Relaxed structures: WNbS4

Biaxial strain was applied to WNbS4 in the (0001) plane. Positive strain is tensile. The atoms and the rest of the lattice relaxed, so that the only stress is the imposed one.

WNbS4 (P-6m2), -1% biaxial strain in the (0001) plane, relaxed in PBE+D3(BJ) (VASP):
{"group": "P-6m2", "cell": {"a": 3.192, "c": 12.014}, "sites": [["Nb", "1a", 0, 0, 0], ["S", "2g", 0, 0, 0.3703], ["S", "2h", "1/3", "2/3", 0.1333], ["W", "1d", "1/3", "2/3", 0.5]]}

WNbS4 (P-6m2), -0.5% biaxial strain in the (0001) plane, relaxed in PBE+D3(BJ) (VASP):
{"group": "P-6m2", "cell": {"a": 3.208, "c": 12.002}, "sites": [["Nb", "1a", 0, 0, 0], ["S", "2g", 0, 0, 0.3706], ["S", "2h", "1/3", "2/3", 0.133], ["W", "1d", "1/3", "2/3", 0.5]]}

WNbS4 (P-6m2), +0.5% biaxial strain in the (0001) plane, relaxed in PBE+D3(BJ) (VASP):
{"group": "P-6m2", "cell": {"a": 3.241, "c": 11.978}, "sites": [["Nb", "1a", 0, 0, 0], ["S", "2g", 0, 0, 0.3713], ["S", "2h", "1/3", "2/3", 0.1323], ["W", "1d", "1/3", "2/3", 0.5]]}

WNbS4 (P-6m2), +1% biaxial strain in the (0001) plane, relaxed in PBE+D3(BJ) (VASP):
{"group": "P-6m2", "cell": {"a": 3.257, "c": 11.966}, "sites": [["Nb", "1a", 0, 0, 0], ["S", "2g", 0, 0, 0.3716], ["S", "2h", "1/3", "2/3", 0.132], ["W", "1d", "1/3", "2/3", 0.5]]}

WNbS4 (P-6m2), +1% biaxial strain in the (0001) plane, other dimensions held, relaxed in PBE+D3(BJ) (VASP):
{"group": "P-6m2", "cell": {"a": 3.257, "c": 11.99}, "sites": [["Nb", "1a", 0, 0, 0], ["S", "2g", 0, 0, 0.3718], ["S", "2h", "1/3", "2/3", 0.1317], ["W", "1d", "1/3", "2/3", 0.5]]}
